Crystal record: Pt6Ge3Si (Amm2)

The starting structure is that of Pt3Ge2 (Cmcm), with 1/4 of the Ge replaced by Si in one ordered arrangement.

Our DFT code relaxed the cell in r2SCAN, with our DFT code's soft PAW datasets, plane waves to 500 eV, Gaussian smearing of 0.1 eV. That geometry also served for the hybrid HSE06 (our DFT code). A copy was also relaxed with PBEsol (our DFT code) and the machine-learned potential PET-OMat-S.

Computing times, on virtual CPUs of a shared AMD EPYC server
Method | k-points | One run
r2SCAN (our DFT code) | 5×10×10 | 3.5 min on 1 CPU
r2SCAN (VASP) | 5×10×10 | not given
PBEsol (our DFT code) | 5×10×10 | 1.7 min on 1 CPU
r2SCAN+SOC (our DFT code) | 5×10×10 | 98 s on 4 CPUs
HSE03 (our DFT code) | 5×10×10 | 71 s on 16 CPUs
HSE06 (our DFT code) | 5×10×10 | 71 s on 16 CPUs
PET-OMat-S | n/a | under 1 s on 1 CPU
One run is the wall time to compute the 10-atom cell from scratch, at fixed geometry with those k-points, plus any analysis of its bands, orbitals and charges, which differs between methods.

HSE06 tends to make a metal's bands too wide and its moments too large, so a GGA is often nearer to measurement. The density of states is a broadened average over interpolated bands, and can be 20% or more from the value at the Fermi level itself.

The crystal is orthorhombic (Amm2). Its primitive cell in POSCAR format:
Pt6Ge3Si
1.0
7.5502 0 0
0 1.7404 6.059
0 -1.7404 6.059
Si Ge Pt
1 3 6
Direct
0.5 0.7561 0.7561
0.7506 0.4997 0.4997
0.2494 0.4997 0.4997
0 0.2439 0.2439
0 0.0358 0.0358
0.5 0.9615 0.9615
0.8051 0.8381 0.8381
0.6846 0.1635 0.1635
0.3154 0.1635 0.1635
0.1949 0.8381 0.8381

Formation energy (eV/atom): r2SCAN gives −0.499, PBEsol gives −0.517, PET-OMat-S gives −0.495
Volume per atom (Å³): r2SCAN gives 15.92, PBEsol gives 15.73, PET-OMat-S gives 16.25
Bulk modulus (GPa): PBEsol gives 199, PET-OMat-S gives 168
Density of states at E_F (states/eV per atom): r2SCAN gives 0.39, HSE06 gives 0.32, PBEsol gives 0.40
Shear modulus (GPa): PBEsol gives 56, PET-OMat-S gives 51
Debye temperature from elasticity (K): PBEsol gives 260, PET-OMat-S gives 249

It has no band gap in r2SCAN. It has none in HSE03 or HSE06 either.

At 0 K, PBEsol finds no imaginary vibration at the zone centre, though PET-OMat-S finds it unstable, with imaginary vibration in a supercell of 80 atoms (down to 36i cm⁻¹).